Tetragonal RbNaCdSnS4 from first principles

This crystal was derived from KNaCdSnS4 (I-4) by replacing K by Rb.

HSE06: hybrid DFT (our DFT code), gave the structure
r2SCAN: meta-GGA DFT (our DFT code), relaxed for itself
revPBE0+SOC: hybrid DFT (our DFT code), relaxed for itself
PET-OMAD-S: machine-learned potential, relaxed for itself

Computing times, on virtual CPUs of a shared AMD EPYC server
Method | k-points | One run
HSE06 (our DFT code) | 5×5×5 | 50 s on 4 CPUs
r2SCAN (our DFT code) | 5×5×5 | 54 s on 1 CPU
MS0 (VASP) | 5×5×5 | not given
SCAN (VASP) | 5×5×5 | not given
revPBE0+SOC (our DFT code) | 3×3×3 | 5.2 min on 2 CPUs
PET-OMAD-S | n/a | under 1 s on 1 CPU
One run is the wall time to compute the 8-atom cell from scratch, at fixed geometry with those k-points, plus any analysis of its bands, orbitals and charges, which differs between methods. Semilocal runs correct the energies, forces and stresses of revPBE0+SOC (our DFT code) for a coarse k-mesh, and a single run's time leaves them out.

The formation energy's elemental references include the S8 molecule. revPBE0 is a global hybrid on revPBE. revPBE0 typically makes a semiconductor's gap 0.6 eV too wide.

data_RbNaCdSnS4
_symmetry_space_group_name_H-M 'I-4'
_symmetry_Int_Tables_number 82
_cell_length_a 7.049
_cell_length_b 7.049
_cell_length_c 9.036
_cell_angle_alpha 90
_cell_angle_beta 90
_cell_angle_gamma 90
loop_
_atom_site_label
_atom_site_fract_x
_atom_site_fract_y
_atom_site_fract_z
Na1 0.5 0 0.25
S1 0.2865 0.3162 0.1478
Rb1 0 0 0
Cd1 0 0.5 0.25
Sn1 0 0 0.5

Rb has 4 S at 3.29 Å; Na has 4 S at 2.84 Å; Cd has 4 S at 2.57 Å.

Property | Method and value
Band gap (eV) | HSE06 gives 3.02, r2SCAN gives 2.43, revPBE0+SOC gives 3.79
Formation energy (eV/atom) | HSE06 gives −0.937, r2SCAN gives −1.020, PET-OMAD-S gives −0.832
Volume per atom (Å³) | HSE06 gives 28.06, r2SCAN gives 27.56, revPBE0+SOC gives 29.06, PET-OMAD-S gives 27.07
Bulk modulus (GPa) | PET-OMAD-S gives 27
Harmonic-mean electron mass (m_e) | r2SCAN gives 0.312
Harmonic-mean hole mass (m_e) | r2SCAN gives 1.00
Shear modulus (GPa) | PET-OMAD-S gives 11
Debye temperature from elasticity (K) | PET-OMAD-S gives 196

In HSE06 the gap is direct.

At 0 K, HSE06 finds no imaginary vibration at the zone centre.